Relaxed structures: TiSe

In TiSe, every Ti atom was replaced by Fe or Hf. Each began in the structure of TiSe, and the atoms and the lattice relaxed within its symmetry.

TiSe (P63/mmc), relaxed in PBEsol (GPAW):
{"group": "P6_3/mmc", "cell": {"a": 3.358, "c": 6.761}, "sites": [["Se", "2c", "1/3", "2/3", 0.25], ["Ti", "2a", 0, 0, 0]]}

TiSe (P63/mmc), relaxed in LDA (VASP):
{"group": "P6_3/mmc", "cell": {"a": 3.337, "c": 6.697}, "sites": [["Se", "2c", "1/3", "2/3", 0.25], ["Ti", "2a", 0, 0, 0]]}

FeSe (P63/mmc), spin-polarized, relaxed in PBEsol (GPAW):
{"group": "P6_3/mmc", "cell": {"a": 3.733, "c": 4.913}, "sites": [["Fe", "2a", 0, 0, 0], ["Se", "2c", "1/3", "2/3", 0.25]]}

FeSe (P63/mmc), spin-polarized, relaxed in LDA (VASP) (doubtful):
{"group": "P6_3/mmc", "cell": {"a": 3.491, "c": 5.101}, "sites": [["Fe", "2a", 0, 0, 0], ["Se", "2c", "1/3", "2/3", 0.25]]}

HfSe (P63/mmc), relaxed in PBEsol (GPAW):
{"group": "P6_3/mmc", "cell": {"a": 3.416, "c": 7.404}, "sites": [["Hf", "2a", 0, 0, 0], ["Se", "2c", "1/3", "2/3", 0.25]]}

HfSe (P63/mmc), relaxed in LDA (VASP):
{"group": "P6_3/mmc", "cell": {"a": 3.393, "c": 7.323}, "sites": [["Hf", "2a", 0, 0, 0], ["Se", "2c", "1/3", "2/3", 0.25]]}

HfSe (P63/mmc), held on the lattice of TiSe, relaxed in PBEsol (GPAW):
{"group": "P6_3/mmc", "cell": {"a": 3.358, "c": 6.761}, "sites": [["Hf", "2a", 0, 0, 0], ["Se", "2c", "1/3", "2/3", 0.25]]}

HfSe (P63/mmc), held on the lattice of TiSe, relaxed in LDA (VASP):
{"group": "P6_3/mmc", "cell": {"a": 3.337, "c": 6.697}, "sites": [["Hf", "2a", 0, 0, 0], ["Se", "2c", "1/3", "2/3", 0.25]]}

HfSe (P63/mmc), held on the lattice of TiSe, relaxed in r2SCAN (VASP):
{"group": "P6_3/mmc", "cell": {"a": 3.429, "c": 6.753}, "sites": [["Hf", "2a", 0, 0, 0], ["Se", "2c", "1/3", "2/3", 0.25]]}
